Relaxed structures: Ba3ScIr2O9

In Ba3ScIr2O9, one Ba atom in 6 (site 1 of 2) was replaced by K, Sr or Y. All runs used one cell of 30 atoms, in which the atoms and the lattice relaxed.

Ba3ScIr2O9 (P-3m1), spin-polarized, relaxed in r2SCAN (VASP):
{"group": "P-3m1", "cell": {"a": 5.752, "c": 7.041}, "sites": [["Ba", "1a", 0, 0, 0], ["Ba", "2d", "1/3", "2/3", 0.3333], ["Ir", "2d", "1/3", "2/3", 0.8356], ["O", "3e", 0, 0.5, 0], ["O", "6i", 0.1717, 0.3434, 0.6724], ["Sc", "1b", 0, 0, 0.5]]}

Ba3ScIr2O9 (P-3m1), spin-polarized, relaxed in PBEsol (VASP):
{"group": "P-3m1", "cell": {"a": 5.708, "c": 6.988}, "sites": [["Ba", "1a", 0, 0, 0], ["Ba", "2d", "1/3", "2/3", 0.3331], ["Ir", "2d", "1/3", "2/3", 0.8355], ["O", "3e", 0, 0.5, 0], ["O", "6i", 0.1716, 0.3432, 0.6721], ["Sc", "1b", 0, 0, 0.5]]}

K substituting for Ba (site 1 of 2) in Ba3ScIr2O9 (P-3m1), 1 in 6, spin-polarized, relaxed in PBEsol (VASP):
{"group": "P-3m1", "cell": {"a": 5.689, "c": 13.899}, "sites": [["Ba", "1b", 0, 0, 0.5], ["Ba", "2d", "1/3", "2/3", 0.1631], ["Ba", "2d", "1/3", "2/3", 0.667], ["Ir", "2d", "1/3", "2/3", 0.417], ["Ir", "2d", "1/3", "2/3", 0.9195], ["K", "1a", 0, 0, 0], ["O", "3e", 0, 0.5, 0], ["O", "3f", 0, 0.5, 0.5], ["O", "6i", 0.1716, 0.3433, 0.3355], ["O", "6i", 0.1746, 0.3493, 0.8355], ["Sc", "2c", 0, 0, 0.2459]]}

Y substituting for Ba (site 1 of 2) in Ba3ScIr2O9 (P-3m1), 1 in 6, spin-polarized, relaxed in r2SCAN (VASP) (doubtful: the result may have an error that comes from the set-up or the analysis):
30
Lattice="5.7345 0 0 -2.8672 4.9658 -0.0002 -0.0001 -0.0006 13.9523" pbc="T T T"
Ir 2.861 1.654 1.123
O 1.554 0.653 2.225
O 4.384 1.024 2.224
O 2.647 3.289 2.223
Ba -0.006 3.31 2.281
Sc 5.729 -0.001 3.399
Ba 2.861 1.655 4.621
O 0.055 1.703 4.676
O -1.428 4.06 4.675
O 1.355 4.165 4.675
Ir -0.006 3.31 5.814
Ba 5.728 0 6.954
O -1.4 2.43 6.986
O 1.452 2.546 6.989
O -0.073 4.958 6.985
Ir 2.861 1.655 8.132
O 4.225 0.802 9.289
O 1.441 0.9 9.29
Ba -0.007 3.31 9.335
O 2.917 3.262 9.291
Sc 5.728 0 10.468
Ba 2.86 1.655 11.646
O -0.217 1.601 11.822
O 1.581 3.985 11.825
O -1.386 4.349 11.828
Ir -0.006 3.31 12.881
Y 2.862 4.964 13.684
O 3.412 0.033 13.945
O 1.181 1.986 13.942
O 3.989 2.941 13.943

Y substituting for Ba (site 1 of 2) in Ba3ScIr2O9 (P-3m1), 1 in 6, spin-polarized, relaxed in PBEsol (VASP) (doubtful):
30
Lattice="5.6957 -0.0001 -0.0001 -2.8479 4.9324 0.0001 -0.0003 0 13.8075" pbc="T T T"
Ir 2.841 1.644 1.108
O 1.538 0.639 2.186
O 4.363 1.018 2.187
O 2.622 3.275 2.185
Ba -0.007 3.288 2.261
Sc 5.689 0 3.37
Ba 2.841 1.644 4.584
O 0.069 1.691 4.618
O -1.427 4.021 4.618
O 1.339 4.152 4.618
Ir -0.006 3.288 5.753
Ba 5.689 0 6.881
O -1.374 2.385 6.913
O 1.46 2.556 6.913
O -0.105 4.925 6.913
Ir 2.841 1.644 8.046
O 4.187 0.783 9.199
O 1.423 0.909 9.199
O 2.913 3.24 9.199
Ba -0.006 3.288 9.218
Sc 5.689 0 10.363
Ba 2.841 1.644 11.527
O -0.222 1.592 11.706
O 1.571 3.95 11.707
O -1.368 4.324 11.707
Ir -0.006 3.288 12.746
Y 2.841 4.932 13.58
O 3.397 0.025 13.802
O 1.161 1.971 13.801
O 3.965 2.935 13.801
